Relaxed structures: SbFeO3

One point defect at a time was put into SbFeO3: O vacancy; Sb-on-Fe antisite. The perfect cell has 30 atoms. Its lattice was held, and the atoms relaxed.

SbFeO3 (R3m), spin-polarized, relaxed in PBE (VASP):
{"group": "R3m", "cell": {"a": 5.68, "c": 7.235}, "sites": [["Fe", "3a", 0, 0, 0.041], ["O", "9b", 0.1771, 0.3543, 0.9278], ["Sb", "3a", 0, 0, 0.4483]]}

A neutral Sb-on-Fe antisite in SbFeO3 (R3m), 30-atom cell, spin-polarized, relaxed in PBE (VASP) (doubtful: the result may have an error that comes from the set-up or the analysis):
30
Lattice="0 0 -5.6801 0 -4.9191 2.8401 -14.4691 0 0" pbc="T T T"
O -1.948 -0.602 -4.311
O -9.058 -0.537 -4.285
O -4.273 -2.484 -3.9
O -9.094 -3.395 -3.115
Sb -12.956 -1.946 -2.948
Fe -9.792 -1.619 -2.883
Fe -7.464 -4.819 -2.787
Sb -3.326 -4.736 -2.843
Fe -2.834 -1.451 -2.785
Sb -5.693 -1.469 -2.699
O -11.539 -0.311 -2.746
O -1.88 -3.167 -2.442
O -11.625 -2.821 -1.655
O -6.676 -3.697 -1.429
O -1.886 -0.437 -1.319
O -4.302 -1.966 -1.246
O -9.051 -1.01 -1.231
O -14.063 -4.48 -1.146
Sb -1.293 -3.523 -0.48
O -14.094 -2.053 -0.323
O -4.313 -4.861 -0.136
Fe -0.267 -0.242 -0.135
Sb -12.583 -3.512 -0.012
Sb -8.032 -3.182 0.028
Sb -10.402 -0.036 -0.049
Fe -5.117 -3.109 0.126
O -6.675 -1.665 0.315
O -6.667 -4.187 1.235
O -11.558 -2.329 1.256
O -13.641 -3.947 1.686
